Relaxed structures: ThHg2

Films of ThHg2 with (11-20) faces were cut to different thicknesses. Each has the bulk's composition, and bare surfaces. The in-plane lattice was held at the bulk's, and all atoms relaxed.

The (11-20) surface of ThHg2 (P63/mmc), 4.8 Å film, relaxed in r2SCAN:
12
Lattice="7.5988 0 0 0 8.4129 0 0 0 15.4142" pbc="T T F"
Hg 0 1.613 6.186
Hg 3.799 1.613 6.186
Hg 0 6.8 6.186
Hg 3.799 6.8 6.186
Th 1.9 4.206 7.141
Th 5.699 4.206 7.141
Th 1.9 0 8.274
Th 5.699 0 8.274
Hg 0 2.593 9.228
Hg 3.799 2.593 9.228
Hg 0 5.82 9.228
Hg 3.799 5.82 9.228

The (11-20) surface of ThHg2 (P63/mmc), 4.8 Å film, relaxed in PBEsol:
12
Lattice="7.4008 0 0 0 8.3629 0 0 0 15.4142" pbc="T T F"
Hg 0 1.59 6.213
Hg 3.7 1.59 6.213
Hg 0 6.772 6.213
Hg 3.7 6.772 6.213
Th 1.85 4.181 7.098
Th 5.551 4.181 7.098
Th 1.85 0 8.316
Th 5.551 0 8.316
Hg 0 2.591 9.201
Hg 3.7 2.591 9.201
Hg 0 5.772 9.201
Hg 3.7 5.772 9.201

The (11-20) surface of ThHg2 (P63/mmc), 7.2 Å film, relaxed in r2SCAN:
18
Lattice="7.5988 0 0 0 8.4129 0 0 0 17.8283" pbc="T T F"
Hg 3.872 1.476 6.195
Hg 7.527 1.476 6.195
Hg 0.072 6.937 6.195
Hg 3.727 6.937 6.195
Th 1.9 4.072 6.657
Th 5.699 4.341 6.657
Th 1.9 0.115 8.914
Hg 4.057 2.733 8.914
Hg 7.341 2.733 8.914
Hg 0.257 5.68 8.914
Hg 3.542 5.68 8.914
Th 5.699 8.298 8.914
Th 1.9 4.072 11.171
Th 5.699 4.341 11.171
Hg 3.872 1.476 11.633
Hg 7.527 1.476 11.633
Hg 0.072 6.937 11.633
Hg 3.727 6.937 11.633

The (11-20) surface of ThHg2 (P63/mmc), 7.2 Å film, relaxed in PBEsol:
18
Lattice="7.4008 0 0 0 8.3629 0 0 0 17.8283" pbc="T T F"
Hg 3.857 1.454 6.258
Hg 7.244 1.454 6.258
Hg 0.157 6.909 6.258
Hg 3.544 6.909 6.258
Th 1.85 4.012 6.678
Th 5.551 4.351 6.678
Th 1.85 0.157 8.914
Hg 3.971 2.727 8.914
Hg 7.13 2.727 8.914
Hg 0.271 5.636 8.914
Hg 3.429 5.636 8.914
Th 5.551 8.206 8.914
Th 1.85 4.012 11.15
Th 5.551 4.351 11.15
Hg 3.857 1.454 11.571
Hg 7.244 1.454 11.571
Hg 0.157 6.909 11.571
Hg 3.544 6.909 11.571

The (11-20) surface of ThHg2 (P63/mmc), 9.7 Å film, relaxed in r2SCAN:
24
Lattice="7.5988 0 0 0 8.4129 0 0 0 20.2425" pbc="T T F"
Hg 0.063 1.498 6.17
Hg 3.736 1.498 6.17
Hg 3.862 6.915 6.17
Hg 7.536 6.915 6.17
Th 5.699 4.081 6.669
Th 1.9 4.331 6.669
Th 5.699 0.067 8.715
Th 1.9 8.345 8.715
Hg 0.331 2.788 8.938
Hg 3.468 2.788 8.938
Hg 4.131 5.625 8.938
Hg 7.268 5.625 8.938
Hg 4.131 1.419 11.305
Hg 7.268 1.419 11.305
Hg 0.331 6.994 11.305
Hg 3.468 6.994 11.305
Th 1.9 4.139 11.528
Th 5.699 4.274 11.528
Th 1.9 0.125 13.574
Th 5.699 8.288 13.574
Hg 3.862 2.709 14.073
Hg 7.536 2.709 14.073
Hg 0.063 5.704 14.073
Hg 3.736 5.704 14.073

The (11-20) surface of ThHg2 (P63/mmc), 9.7 Å film, relaxed in PBEsol:
24
Lattice="7.4008 0 0 0 8.3629 0 0 0 20.2425" pbc="T T F"
Hg 0.13 1.476 6.228
Hg 3.57 1.476 6.228
Hg 3.83 6.886 6.228
Hg 7.271 6.886 6.228
Th 5.551 4.028 6.717
Th 1.85 4.335 6.717
Th 5.551 0.079 8.721
Th 1.85 8.284 8.721
Hg 0.307 2.774 8.949
Hg 3.393 2.774 8.949
Hg 4.007 5.589 8.949
Hg 7.094 5.589 8.949
Hg 4.007 1.407 11.293
Hg 7.094 1.407 11.293
Hg 0.307 6.956 11.293
Hg 3.393 6.956 11.293
Th 1.85 4.103 11.521
Th 5.551 4.26 11.521
Th 1.85 0.153 13.526
Th 5.551 8.21 13.526
Hg 3.83 2.705 14.015
Hg 7.271 2.705 14.015
Hg 0.13 5.658 14.015
Hg 3.57 5.658 14.015
